Relaxed structures: Sn5Ge5Si6

In Sn5Ge5Si6, one Sn atom in 10 (site 1 of 5) was replaced by Al, In or Pb. All runs used one cell of 32 atoms, in which the atoms and the lattice relaxed.

Sn5Ge5Si6 (P1), relaxed in r2SCAN+rVV10:
32
Lattice="0.0005 -8.2216 -0.0003 1.8516 4.1104 -6.9536 12.1464 2.055 6.8844" pbc="T T T"
Sn 3.612 -2.057 -5.101
Sn 3.612 2.054 -5.1
Si 6.079 -2.057 -4.416
Si 6.079 2.054 -4.415
Ge 1.979 -2.056 -3.12
Ge 1.978 2.055 -3.12
Sn 9.792 0 -2.289
Sn 9.792 4.111 -2.288
Ge 6.231 -2.056 -1.996
Ge 6.231 2.055 -1.996
Ge 2.687 -4.111 -1.929
Ge 2.686 0 -1.929
Si 5.046 -4.112 -1.273
Si 8.594 -2.056 -1.349
Si 5.045 -0.001 -1.273
Si 8.593 2.055 -1.349
Si 12.712 -2.056 -0.47
Si 12.711 2.055 -0.47
Sn 1.198 -4.111 0.17
Sn 1.198 -0.001 0.171
Ge 9.09 -2.055 0.979
Ge 9.089 2.056 0.979
Sn 5.194 -4.112 1.332
Sn 5.194 -0.001 1.332
Ge 11.469 -2.055 1.705
Ge 11.469 2.055 1.705
Sn 7.88 -4.11 1.926
Sn 7.88 0 1.926
Si 11.79 -4.111 3.107
Si 11.79 0 3.107
Si 10.489 -4.111 5.211
Si 10.489 0 5.211

Sn5Ge5Si6 (P1), relaxed in HSE06:
32
Lattice="-0.0003 -8.2472 0 1.8524 4.1236 -6.964 12.2022 2.0623 6.9085" pbc="T T T"
Sn 3.617 -2.062 -5.107
Sn 3.618 2.061 -5.107
Si 6.093 -2.062 -4.435
Si 6.093 2.061 -4.435
Ge 1.989 -2.062 -3.116
Ge 1.989 2.062 -3.116
Sn 9.835 0.001 -2.281
Sn 9.835 4.125 -2.281
Ge 6.258 -2.062 -2.007
Ge 6.258 2.062 -2.007
Ge 2.697 -4.124 -1.92
Ge 2.697 -0.001 -1.92
Si 5.071 -4.124 -1.272
Si 8.632 -2.061 -1.35
Si 5.072 0 -1.272
Si 8.632 2.063 -1.35
Si 12.769 -2.062 -0.455
Si 12.769 2.062 -0.455
Sn 1.202 -4.123 0.183
Sn 1.202 0 0.183
Ge 9.113 -2.06 0.991
Ge 9.113 2.063 0.991
Sn 5.217 -4.124 1.336
Sn 5.217 0 1.336
Ge 11.505 -2.061 1.718
Ge 11.505 2.062 1.718
Sn 7.906 -4.122 1.943
Sn 7.906 0.001 1.943
Si 11.846 -4.123 3.129
Si 11.846 0 3.129
Si 10.535 -4.123 5.235
Si 10.535 0 5.235

Al substituting for Sn (site 1 of 5) in Sn5Ge5Si6 (P1), 1 in 10, relaxed in r2SCAN:
32
Lattice="0.0005 -8.1175 -0.0004 1.8539 4.0583 -6.9696 12.2255 2.029 6.9173" pbc="T T T"
Sn 3.657 -2.031 -5.07
Sn 3.652 2.028 -5.086
Si 6.12 -2.041 -4.411
Si 6.114 2.038 -4.413
Ge 1.971 -2.027 -3.122
Ge 1.975 2.027 -3.13
Sn 9.828 -0.001 -2.277
Al 9.871 4.059 -2.222
Ge 6.297 -2.032 -1.992
Ge 6.297 2.031 -1.994
Ge 2.719 -4.06 -1.927
Ge 2.728 0.001 -1.922
Si 8.671 -2.109 -1.374
Si 8.671 2.107 -1.376
Si 5.083 -4.06 -1.272
Si 5.096 0 -1.269
Si 12.771 -2.043 -0.475
Si 12.769 2.042 -0.474
Sn 1.178 -4.067 0.146
Sn 1.18 0.007 0.146
Ge 9.113 -1.98 0.963
Ge 9.109 1.982 0.962
Sn 5.251 -4.059 1.335
Sn 5.29 -0.002 1.333
Ge 11.497 -2.023 1.695
Ge 11.493 2.023 1.694
Sn 7.942 -4.058 1.95
Sn 7.932 0 2.137
Si 11.86 -4.06 3.115
Si 11.854 0.001 3.135
Si 10.534 -4.059 5.217
Si 10.461 0 5.197

Al substituting for Sn (site 1 of 5) in Sn5Ge5Si6 (P1), 1 in 10, relaxed in PBEsol:
32
Lattice="0.0008 -8.0927 -0.0007 1.8536 4.0456 -6.954 12.1828 2.0226 6.8909" pbc="T T T"
Sn 3.645 2.02 -5.082
Sn 3.653 -2.023 -5.05
Si 6.115 -2.037 -4.4
Si 6.101 2.032 -4.403
Ge 1.953 -2.02 -3.115
Ge 1.957 2.019 -3.136
Sn 9.796 -0.002 -2.279
Al 9.847 4.047 -2.2
Ge 6.283 -2.027 -1.984
Ge 6.283 2.026 -1.988
Ge 2.717 -4.052 -1.941
Ge 2.726 0.004 -1.933
Si 8.644 -2.101 -1.37
Si 8.644 2.099 -1.375
Si 5.07 -4.049 -1.277
Si 5.083 0 -1.279
Si 12.734 -2.036 -0.487
Si 12.732 2.034 -0.486
Sn 1.184 -4.063 0.134
Sn 1.186 0.016 0.138
Ge 9.087 -1.961 0.961
Ge 9.081 1.964 0.958
Sn 5.23 -4.046 1.324
Sn 5.268 -0.004 1.317
Ge 11.469 -2.016 1.68
Ge 11.463 2.016 1.679
Sn 7.92 -4.045 1.936
Sn 7.897 0 2.149
Si 11.801 -4.048 3.095
Si 11.8 0.001 3.115
Si 10.497 -4.046 5.196
Si 10.433 0 5.175

Al substituting for Sn (site 1 of 5) in Sn5Ge5Si6 (P1), 1 in 10, relaxed in HSE06:
32
Lattice="-0.0009 -8.1483 0.0001 1.8429 4.0744 -6.9383 12.234 2.0383 6.9084" pbc="T T T"
Sn 3.642 -2.035 -5.051
Sn 3.641 2.038 -5.062
Si 6.106 -2.046 -4.398
Si 6.103 2.044 -4.4
Ge 1.962 -2.036 -3.1
Ge 1.967 2.034 -3.106
Sn 9.821 0 -2.246
Al 9.868 4.076 -2.194
Ge 6.295 -2.038 -1.979
Ge 6.296 2.038 -1.98
Ge 2.721 -4.075 -1.914
Ge 2.73 0 -1.909
Si 8.669 -2.116 -1.373
Si 8.671 2.115 -1.376
Si 5.087 -4.075 -1.264
Si 5.099 0 -1.259
Si 12.77 -2.05 -0.447
Si 12.769 2.052 -0.447
Sn 1.177 -4.079 0.157
Sn 1.179 0.006 0.158
Ge 9.11 -1.986 0.978
Ge 9.108 1.997 0.977
Sn 5.254 -4.075 1.337
Sn 5.289 -0.002 1.338
Ge 11.495 -2.029 1.716
Ge 11.493 2.032 1.715
Sn 7.943 -4.07 1.945
Sn 7.932 0.004 2.124
Si 11.857 -4.074 3.129
Si 11.852 0.002 3.15
Si 10.534 -4.074 5.225
Si 10.464 0.001 5.202

In substituting for Sn (site 1 of 5) in Sn5Ge5Si6 (P1), 1 in 10, relaxed in r2SCAN:
32
Lattice="0.0006 -8.1517 -0.0004 1.8678 4.0753 -6.9896 12.2651 2.0374 6.9232" pbc="T T T"
Sn 3.702 -2.038 -5.08
Sn 3.665 2.035 -5.114
Si 6.165 -2.046 -4.419
Si 6.131 2.043 -4.427
Ge 1.985 2.039 -3.152
Ge 2 -2.04 -3.145
Sn 9.871 -0.001 -2.292
In 9.925 4.078 -2.234
Ge 6.292 -2.028 -1.992
Ge 6.288 2.027 -1.999
Ge 2.724 -4.08 -1.934
Ge 2.71 0.003 -1.936
Si 8.651 -2.053 -1.351
Si 8.65 2.054 -1.358
Si 5.094 -4.078 -1.273
Si 5.069 0.001 -1.28
Si 12.848 -2.043 -0.486
Si 12.849 2.042 -0.487
Sn 1.203 -4.099 0.157
Sn 1.199 0.022 0.161
Ge 9.152 -1.997 0.966
Ge 9.146 1.995 0.962
Sn 5.268 -4.072 1.341
Sn 5.282 -0.006 1.326
Ge 11.546 -2.033 1.677
Ge 11.545 2.032 1.677
Sn 7.967 -4.076 1.946
Sn 7.94 -0.003 2.054
Si 11.903 -4.075 3.102
Si 11.926 -0.002 3.115
Si 10.576 -4.076 5.217
Si 10.6 0 5.21

In substituting for Sn (site 1 of 5) in Sn5Ge5Si6 (P1), 1 in 10, relaxed in PBEsol:
32
Lattice="-0.0013 -8.1402 0.0083 1.8658 4.0774 -6.9781 12.2138 2.0299 6.8967" pbc="T T T"
Sn 3.648 2.042 -5.108
Sn 3.691 -2.026 -5.046
Si 6.155 -2.033 -4.404
Si 6.11 2.047 -4.417
Ge 1.956 2.04 -3.155
Ge 1.97 -2.037 -3.126
Sn 9.837 0.006 -2.289
In 9.896 4.075 -2.221
Ge 6.268 -2.021 -1.98
Ge 6.267 2.028 -1.992
Ge 2.714 -4.076 -1.936
Ge 2.702 0.013 -1.948
Si 8.619 -2.042 -1.355
Si 8.618 2.057 -1.362
Si 5.074 -4.069 -1.274
Si 5.049 0.007 -1.286
Si 12.794 -2.036 -0.496
Si 12.795 2.041 -0.502
Sn 1.2 -4.106 0.158
Sn 1.199 0.033 0.154
Ge 9.135 -1.994 0.963
Ge 9.123 1.984 0.958
Sn 5.244 -4.064 1.333
Sn 5.251 -0.01 1.315
Ge 11.523 -2.032 1.671
Ge 11.519 2.028 1.665
Sn 7.942 -4.069 1.936
Sn 7.905 -0.005 2.048
Si 11.824 -4.071 3.087
Si 11.856 -0.002 3.092
Si 10.536 -4.075 5.203
Si 10.565 -0.005 5.189

In substituting for Sn (site 1 of 5) in Sn5Ge5Si6 (P1), 1 in 10, relaxed in HSE06:
32
Lattice="-0.0013 -8.1424 0.0005 1.8649 4.0718 -6.9833 12.2794 2.0371 6.9266" pbc="T T T"
Sn 3.698 -2.03 -5.072
Sn 3.662 2.037 -5.112
Si 6.162 -2.041 -4.414
Si 6.128 2.043 -4.423
Ge 1.989 2.038 -3.153
Ge 2.001 -2.036 -3.14
Sn 9.882 -0.002 -2.3
In 9.938 4.074 -2.248
Ge 6.296 -2.024 -1.988
Ge 6.294 2.026 -1.996
Ge 2.727 -4.075 -1.928
Ge 2.713 0.006 -1.93
Si 8.659 -2.052 -1.354
Si 8.66 2.053 -1.364
Si 5.1 -4.072 -1.264
Si 5.076 0.003 -1.272
Si 12.861 -2.039 -0.459
Si 12.861 2.042 -0.46
Sn 1.206 -4.094 0.159
Sn 1.204 0.028 0.164
Ge 9.161 -1.992 0.958
Ge 9.156 1.991 0.951
Sn 5.267 -4.066 1.346
Sn 5.278 -0.005 1.33
Ge 11.551 -2.028 1.696
Ge 11.55 2.03 1.695
Sn 7.968 -4.071 1.939
Sn 7.936 -0.001 2.044
Si 11.91 -4.068 3.125
Si 11.933 0 3.14
Si 10.582 -4.071 5.235
Si 10.609 0.001 5.23

Pb substituting for Sn (site 1 of 5) in Sn5Ge5Si6 (P1), 1 in 10, relaxed in r2SCAN:
32
Lattice="0.0004 -8.2657 -0.0003 1.8631 4.1325 -6.986 12.2068 2.066 6.9124" pbc="T T T"
Sn 3.645 -2.068 -5.122
Sn 3.627 2.066 -5.129
Si 6.118 -2.067 -4.436
Si 6.104 2.064 -4.438
Ge 2.001 -2.069 -3.138
Ge 1.991 2.068 -3.136
Sn 9.843 0 -2.292
Pb 9.852 4.133 -2.313
Ge 6.252 -2.061 -2.005
Ge 6.25 2.06 -2.007
Ge 2.7 -4.134 -1.932
Ge 2.689 0 -1.937
Si 5.071 -4.134 -1.275
Si 8.619 -2.043 -1.347
Si 5.053 0 -1.278
Si 8.617 2.043 -1.348
Si 12.786 -2.063 -0.476
Si 12.788 2.063 -0.475
Sn 1.208 -4.14 0.178
Sn 1.205 0.006 0.178
Ge 9.132 -2.072 0.979
Ge 9.13 2.074 0.979
Sn 5.221 -4.132 1.342
Sn 5.212 -0.003 1.338
Ge 11.524 -2.067 1.704
Ge 11.524 2.067 1.705
Sn 7.918 -4.132 1.942
Sn 7.916 -0.001 1.887
Si 11.852 -4.132 3.115
Si 11.865 -0.001 3.114
Si 10.543 -4.132 5.23
Si 10.594 0 5.239

Pb substituting for Sn (site 1 of 5) in Sn5Ge5Si6 (P1), 1 in 10, relaxed in PBEsol:
32
Lattice="0.0007 -8.2178 -0.0002 1.8588 4.1086 -6.9808 12.1725 2.0535 6.9052" pbc="T T T"
Sn 3.637 -2.059 -5.103
Sn 3.615 2.054 -5.115
Si 6.105 -2.055 -4.419
Si 6.086 2.05 -4.422
Ge 1.975 -2.059 -3.129
Ge 1.966 2.058 -3.128
Sn 9.82 -0.001 -2.293
Pb 9.832 4.111 -2.33
Ge 6.245 -2.048 -1.991
Ge 6.243 2.046 -1.994
Ge 2.703 -4.111 -1.937
Ge 2.693 0 -1.948
Si 5.064 -4.111 -1.277
Si 8.601 -2.035 -1.342
Si 5.044 -0.001 -1.278
Si 8.601 2.035 -1.348
Si 12.742 -2.051 -0.487
Si 12.742 2.051 -0.487
Sn 1.199 -4.119 0.164
Sn 1.199 0.007 0.159
Ge 9.121 -2.065 0.979
Ge 9.121 2.067 0.975
Sn 5.197 -4.108 1.332
Sn 5.186 -0.004 1.33
Ge 11.505 -2.056 1.709
Ge 11.508 2.056 1.711
Sn 7.886 -4.109 1.939
Sn 7.886 0.001 1.865
Si 11.803 -4.107 3.125
Si 11.816 -0.003 3.121
Si 10.518 -4.108 5.217
Si 10.57 0 5.226

Pb substituting for Sn (site 1 of 5) in Sn5Ge5Si6 (P1), 1 in 10, relaxed in r2SCAN+rVV10:
32
Lattice="0.0005 -8.2349 -0.0003 1.8576 4.1171 -6.9624 12.167 2.0582 6.8879" pbc="T T T"
Sn 3.638 -2.06 -5.102
Sn 3.619 2.058 -5.11
Si 6.103 -2.059 -4.415
Si 6.088 2.056 -4.417
Ge 1.991 -2.061 -3.13
Ge 1.982 2.06 -3.128
Sn 9.808 0 -2.286
Pb 9.818 4.118 -2.31
Ge 6.231 -2.053 -1.992
Ge 6.229 2.052 -1.995
Ge 2.691 -4.119 -1.931
Ge 2.68 0 -1.935
Si 5.053 -4.119 -1.272
Si 8.589 -2.037 -1.341
Si 5.034 0 -1.274
Si 8.588 2.037 -1.343
Si 12.745 -2.056 -0.474
Si 12.747 2.055 -0.474
Sn 1.207 -4.125 0.175
Sn 1.204 0.006 0.174
Ge 9.109 -2.066 0.976
Ge 9.107 2.067 0.975
Sn 5.203 -4.117 1.336
Sn 5.194 -0.003 1.333
Ge 11.49 -2.06 1.698
Ge 11.49 2.06 1.698
Sn 7.892 -4.116 1.934
Sn 7.891 -0.001 1.875
Si 11.811 -4.117 3.102
Si 11.823 -0.001 3.101
Si 10.507 -4.117 5.211
Si 10.557 0 5.22

Pb substituting for Sn (site 1 of 5) in Sn5Ge5Si6 (P1), 1 in 10, relaxed in HSE06:
32
Lattice="-0.0004 -8.2611 0 1.858 4.1306 -6.9728 12.2216 2.0658 6.9127" pbc="T T T"
Sn 3.641 -2.067 -5.108
Sn 3.624 2.065 -5.117
Si 6.116 -2.065 -4.435
Si 6.102 2.064 -4.439
Ge 2 -2.067 -3.125
Ge 1.992 2.067 -3.124
Sn 9.851 0.001 -2.28
Pb 9.856 4.132 -2.299
Ge 6.259 -2.06 -2.004
Ge 6.257 2.06 -2.007
Ge 2.701 -4.132 -1.922
Ge 2.69 0 -1.926
Si 5.078 -4.131 -1.272
Si 8.628 -2.041 -1.34
Si 5.061 0 -1.275
Si 8.627 2.044 -1.343
Si 12.801 -2.062 -0.458
Si 12.803 2.063 -0.459
Sn 1.21 -4.137 0.188
Sn 1.208 0.006 0.188
Ge 9.131 -2.07 0.99
Ge 9.13 2.072 0.988
Sn 5.226 -4.129 1.339
Sn 5.217 -0.002 1.335
Ge 11.525 -2.065 1.712
Ge 11.526 2.067 1.712
Sn 7.917 -4.129 1.948
Sn 7.915 0.001 1.897
Si 11.865 -4.129 3.127
Si 11.877 0 3.124
Si 10.552 -4.13 5.236
Si 10.595 0.001 5.242
